Relaxed structures: CoSi2

The outermost plane of Si on both faces of a (111) film of CoSi2 was replaced by Ti, V or Cu. The film has 12 atoms in its cell. They relaxed, at the in-plane lattice that an earlier step gave it.

A (111) film of CoSi2, about 12 Å thick, relaxed in PBE (Quantum ESPRESSO) (doubtful):
12
Lattice="3.7984 0 0 -1.8992 3.2895 0 0 0 23.8268" pbc="T T F"
Si 0 0 6.652
Co 0 2.193 7.312
Si 1.899 1.096 8.061
Si 0 2.193 9.607
Co 1.899 1.096 10.39
Si 0 0 11.116
Si 1.899 1.096 12.71
Co 0 0 13.437
Si 0 2.193 14.22
Si 0 0 15.766
Co 0 2.193 16.514
Si 1.899 1.096 17.175

A (111) film of CoSi2, about 12 Å thick, with Ti for the outermost Si, relaxed in PBE (Quantum ESPRESSO):
12
Lattice="3.7984 0 0 -1.8992 3.2895 0 0 0 23.5957" pbc="T T F"
Ti 0 0 6.253
Co 0 2.193 7.197
Si 1.899 1.096 7.896
Si 0 2.193 9.481
Co 1.899 1.096 10.267
Si 0 0 11.006
Si 1.899 1.096 12.589
Co 0 0 13.329
Si 0 2.193 14.114
Si 0 0 15.7
Co 0 2.193 16.399
Ti 1.899 1.096 17.342

A (111) film of CoSi2, about 12 Å thick, with V for the outermost Si, relaxed in PBE (Quantum ESPRESSO):
12
Lattice="3.7984 0 0 -1.8992 3.2895 0 0 0 23.5957" pbc="T T F"
V 0 0 6.41
Co 0 2.193 7.182
Si 1.899 1.096 7.905
Si 0 2.193 9.508
Co 1.899 1.096 10.252
Si 0 0 11.016
Si 1.899 1.096 12.579
Co 0 0 13.344
Si 0 2.193 14.088
Si 0 0 15.691
Co 0 2.193 16.414
V 1.899 1.096 17.185

A (111) film of CoSi2, about 12 Å thick, with Cu for the outermost Si, relaxed in PBE (Quantum ESPRESSO) (doubtful):
12
Lattice="3.7984 0 0 -1.8992 3.2895 0 0 0 23.5957" pbc="T T F"
Cu 0 0 6.435
Co 0 2.193 7.287
Si 1.899 1.096 7.889
Si 0 2.193 9.523
Co 1.899 1.096 10.245
Si 0 0 11.023
Si 1.899 1.096 12.573
Co 0 0 13.351
Si 0 2.193 14.073
Si 0 0 15.706
Co 0 2.193 16.309
Cu 1.899 1.096 17.161
